Relaxed structures: Li2S

Films of Li2S with (110) faces were cut to different thicknesses. Each has the bulk's composition, and bare surfaces. The in-plane lattice was held at the bulk's, and all atoms relaxed.

The (110) surface of Li2S (Fm-3m), 4.0 Å film, relaxed in PBEsol (VASP):
6
Lattice="3.9985 0 0 0 5.6547 0 0 0 14.9992" pbc="T T F"
Li 0 1.549 6.603
S 1.999 2.827 6.613
Li 0 4.106 6.603
S 0 0 8.386
Li 1.999 1.278 8.397
Li 1.999 4.376 8.397

The (110) surface of Li2S (Fm-3m), 8.0 Å film, relaxed in PBEsol (VASP):
12
Lattice="3.9985 0 0 0 5.6547 0 0 0 18.9977" pbc="T T F"
Li 0 1.555 6.606
S 1.999 2.827 6.552
Li 0 4.1 6.606
S 0 0 8.445
Li 1.999 1.424 8.506
Li 1.999 4.23 8.506
Li 0 1.403 10.491
Li 0 4.252 10.491
S 1.999 2.827 10.553
S 0 0 12.446
Li 1.999 1.273 12.392
Li 1.999 4.382 12.392

The (110) surface of Li2S (Fm-3m), 12.0 Å film, relaxed in PBEsol (VASP):
18
Lattice="3.9985 0 0 0 5.6547 0 0 0 22.9962" pbc="T T F"
S 1.999 2.827 6.539
Li 0 1.555 6.604
Li 0 4.1 6.604
S 0 0 8.454
Li 1.999 1.428 8.498
Li 1.999 4.227 8.498
Li 0 1.415 10.489
S 1.999 2.827 10.518
Li 0 4.24 10.489
S 0 0 12.478
Li 1.999 1.412 12.507
Li 1.999 4.242 12.507
Li 0 1.4 14.499
S 1.999 2.827 14.542
Li 0 4.255 14.499
Li 1.999 1.273 16.392
Li 1.999 4.382 16.392
S 0 0 16.458

The (110) surface of Li2S (Fm-3m), 16.0 Å film, relaxed in PBEsol (VASP):
24
Lattice="3.9985 0 0 0 5.6547 0 0 0 26.9947" pbc="T T F"
S 1.999 2.827 6.532
Li 0 1.555 6.599
Li 0 4.1 6.599
S 0 0 8.451
Li 1.999 1.428 8.492
Li 1.999 4.227 8.492
Li 0 1.415 10.487
S 1.999 2.827 10.508
Li 0 4.239 10.487
S 0 0 12.487
Li 1.999 1.415 12.499
Li 1.999 4.24 12.499
Li 0 1.412 14.495
S 1.999 2.827 14.508
Li 0 4.242 14.495
S 0 0 16.486
Li 1.999 1.412 16.508
Li 1.999 4.243 16.508
Li 0 1.399 18.503
S 1.999 2.827 18.544
Li 0 4.255 18.503
Li 1.999 1.273 20.396
Li 1.999 4.382 20.396
S 0 0 20.463
